Relaxed structures: Fe2CoNi

Films of Fe2CoNi with (001) faces were cut to different thicknesses. Each has the bulk's composition, and bare surfaces. Indices refer to the conventional cell of the ordered crystal (Cmcm). The in-plane lattice was held at the bulk's, and all atoms relaxed.

Fe2CoNi (Cmcm), spin-polarized, relaxed in PBE (GPAW):
{"group": "Cmcm", "cell": {"a": 5.388, "b": 8.342, "c": 4.117}, "sites": [["Co", "4c", 0, 0.1307, 0.75], ["Fe", "8g", 0.2398, 0.3898, 0.75], ["Ni", "4c", 0, 0.3469, 0.25]]}

The (001) surface of Fe2CoNi (Cmcm), 4.1 Å film, spin-polarized, relaxed in PBE (GPAW):
8
Lattice="4.9655 0.0114 0 -2.0536 4.5209 0 0 0 15.0566" pbc="T T F"
Fe -0.161 1.686 6.428
Fe 1.312 3.978 6.428
Ni 2.32 1.711 6.647
Co -1.17 3.953 6.666
Co 4.082 0.579 8.391
Ni 0.592 2.821 8.409
Fe 1.6 0.554 8.629
Fe 3.073 2.847 8.629

The (001) surface of Fe2CoNi (Cmcm), 6.2 Å film, spin-polarized, relaxed in PBE (GPAW):
12
Lattice="4.9655 0.0114 0 -2.0536 4.5209 0 0 0 17.1131" pbc="T T F"
Fe -0.135 1.679 6.461
Fe 1.329 3.957 6.461
Ni 2.347 1.693 6.595
Co -1.161 3.947 6.606
Fe 1.67 0.497 8.557
Co 4.135 0.545 8.557
Ni 0.698 2.753 8.557
Fe 3.154 2.807 8.557
Ni 2.347 1.693 10.518
Co -1.161 3.947 10.507
Fe -0.135 1.679 10.652
Fe 1.329 3.957 10.652

The (001) surface of Fe2CoNi (Cmcm), 8.2 Å film, spin-polarized, relaxed in PBE (GPAW):
16
Lattice="4.9655 0.0114 0 -2.0536 4.5209 0 0 0 19.1697" pbc="T T F"
Fe -0.342 1.804 6.415
Fe 1.129 4.093 6.415
Ni 2.142 1.825 6.637
Co -1.361 4.076 6.652
Ni 0.424 2.929 8.437
Co 3.913 0.687 8.477
Fe 1.458 0.65 8.624
Fe 2.926 2.936 8.624
Fe -0.014 1.596 10.545
Fe 1.454 3.882 10.545
Ni 2.488 1.603 10.733
Co -1.001 3.845 10.693
Co 4.273 0.456 12.517
Ni 0.77 2.707 12.533
Fe 1.782 0.439 12.755
Fe 3.253 2.729 12.755
